Relaxed structures: Hf2NbN3

Films of Hf2NbN3 with (001) faces were cut to different thicknesses. Each has the bulk's composition, and bare surfaces. Indices refer to the conventional cell of the ordered crystal (Immm). On the cubic axes of the simpler crystal in which Nb and Hf aren't told apart, (001) is of the type {110}. The in-plane lattice was held at the bulk's, and all atoms relaxed.

The (001) surface of Hf2NbN3 (Immm), 9.5 Å film, relaxed in PBEsol (VASP):
12
Lattice="4.4395 0 0 0 3.1512 0 0 0 21.0185" pbc="T T F"
N 0 1.576 6.604
Hf 2.22 1.576 6.68
Nb 0 0 8.071
N 2.22 0 8.102
Hf 2.22 1.576 9.671
N 0 1.576 9.76
Hf 0 0 11.347
N 2.22 0 11.258
N 0 1.576 12.917
Nb 2.22 1.576 12.947
Hf 0 0 14.338
N 2.22 0 14.414

The (001) surface of Hf2NbN3 (Immm), 14.2 Å film, relaxed in PBEsol (VASP):
18
Lattice="4.4395 0 0 0 3.1512 0 0 0 25.763" pbc="T T F"
N 0 1.576 6.599
Hf 2.22 1.576 6.665
Nb 0 0 8.082
N 2.22 0 8.097
Hf 2.22 1.576 9.665
N 0 1.576 9.758
N 2.22 0 11.239
Hf 0 0 11.344
N 0 1.576 12.881
Nb 2.22 1.576 12.881
Hf 0 0 14.419
N 2.22 0 14.524
N 0 1.576 16.005
Hf 2.22 1.576 16.098
Nb 0 0 17.681
N 2.22 0 17.666
Hf 2.22 1.576 19.098
N 0 1.576 19.164

The (001) surface of Hf2NbN3 (Immm), 19.0 Å film, relaxed in PBEsol (VASP):
24
Lattice="4.4395 0 0 0 3.1512 0 0 0 30.5075" pbc="T T F"
N 0 1.576 6.605
Hf 2.22 1.576 6.67
Nb 0 0 8.086
N 2.22 0 8.099
Hf 2.22 1.576 9.665
N 0 1.576 9.762
N 2.22 0 11.246
Hf 0 0 11.339
N 0 1.576 12.879
Nb 2.22 1.576 12.896
Hf 0 0 14.418
N 2.22 0 14.521
N 0 1.576 15.987
Hf 2.22 1.576 16.089
Nb 0 0 17.612
N 2.22 0 17.629
Hf 2.22 1.576 19.169
N 0 1.576 19.262
N 2.22 0 20.745
Hf 0 0 20.843
N 0 1.576 22.409
Nb 2.22 1.576 22.421
Hf 0 0 23.837
N 2.22 0 23.902
